Relaxed structures: CoNiAl2

Biaxial strain was applied to CoNiAl2 in the (001) plane. Positive strain is tensile. Indices refer to the conventional cell of the ordered crystal (Cmcm). On the cubic axes of the simpler crystal in which Co and Ni aren't told apart, (001) is of the type {110}. The atoms and the rest of the lattice relaxed, so that the only stress is the imposed one.

CoNiAl2 (Cmcm), -1% biaxial strain in the (001) plane, spin-polarized, relaxed in PBE (VASP):
{"group": "Cmcm", "cell": {"a": 5.635, "b": 8.096, "c": 4.112}, "sites": [["Al", "8g", 0.249, 0.3756, 0.75], ["Co", "4c", 0, 0.3762, 0.25], ["Ni", "4c", 0, 0.1287, 0.75]]}

CoNiAl2 (Cmcm), +1% biaxial strain in the (001) plane, spin-polarized, relaxed in PBE (VASP):
{"group": "Cmcm", "cell": {"a": 5.749, "b": 8.26, "c": 4.062}, "sites": [["Al", "8g", 0.2487, 0.3758, 0.75], ["Co", "4c", 0, 0.3761, 0.25], ["Ni", "4c", 0, 0.129, 0.75]]}

CoNiAl2 (Cmcm), +2% biaxial strain in the (001) plane, spin-polarized, relaxed in PBE (VASP):
{"group": "Cmcm", "cell": {"a": 5.806, "b": 8.342, "c": 4.037}, "sites": [["Al", "8g", 0.2485, 0.3758, 0.25], ["Co", "4c", 0, 0.3761, 0.75], ["Ni", "4c", 0, 0.1292, 0.25]]}

CoNiAl2 (Cmcm), +2% biaxial strain in the (001) plane, other dimensions held, spin-polarized, relaxed in PBE (VASP):
{"group": "Cmcm", "cell": {"a": 5.806, "b": 8.342, "c": 4.087}, "sites": [["Al", "8g", 0.2485, 0.3758, 0.25], ["Co", "4c", 0, 0.376, 0.75], ["Ni", "4c", 0, 0.129, 0.25]]}
